Crystal record: Hf3TaSe8 (P2/m)

The starting structure is that of HfSe2 (P-3m1), with 1/4 of the Hf replaced by Ta in one ordered arrangement.

The geometry is from r2SCAN+D3(BJ) (our DFT code, 500 eV cutoff) under symmetry constraints. Single-point runs followed with the hybrid HSE06+D3(BJ) (our DFT code). Values from rVV10 (our DFT code) follow a separate relaxation.

Computing times, on virtual CPUs of a shared AMD EPYC server
Method | k-points | One run
r2SCAN+D3(BJ) (our DFT code) | 5×9×3 | 67 s on 2 CPUs
r2SCAN+D3(BJ) (VASP) | 5×9×3 | not given
rVV10 (our DFT code) | 5×9×3 | 98 s on 1 CPU
MS-B86bl (VASP) | 5×9×3 | not given
r2SCAN+SOC (our DFT code) | 5×9×3 | 83 s on 6 CPUs
HSE06+D3(BJ) (our DFT code) | 5×9×3 | 87 s on 12 CPUs
One run is the wall time to compute the 12-atom cell from scratch, at fixed geometry with those k-points, plus any analysis of its bands, orbitals and charges, which differs between methods.

HSE06+D3(BJ) tends to make a metal's bands too wide and its moments too large, so a GGA is often nearer to measurement. The density of states is a broadened average over interpolated bands, and can be 20% or more from the value at the Fermi level itself.

{"space_group": "P2/m (No. 10)", "abc_angstrom": [6.214, 3.674, 12.757], "angles": [90, 90.03, 90], "sites": [["Se", "2n", 0.2566, 0.5, 0.3393], ["Se", "2m", 0.2519, 0, 0.5785], ["Se", "2n", 0.7461, 0.5, 0.1691], ["Se", "2m", 0.255, 0, 0.085], ["Hf", "2m", 0.0009, 0, 0.2527], ["Hf", "1b", 0, 0.5, 0], ["Ta", "1f", 0, 0.5, 0.5]]}

Method | Formation energy (eV/atom) | Volume per atom (Å³) | Density of states within 0.4 eV of E_F (states/eV per atom) | Highest phonon at Γ (cm⁻¹)
r2SCAN+D3(BJ) | −1.367 | 24.27 | 0.27 | n/a
HSE06+D3(BJ) | n/a | n/a | 0.23 | n/a
rVV10 | −1.118 | 24.90 | 0.30 | 219

It has no band gap in r2SCAN+D3(BJ), and the states at the Fermi level are mainly Ta d and Hf d. It has none in HSE06+D3(BJ) either.

At 0 K, rVV10 finds no imaginary vibration at the zone centre.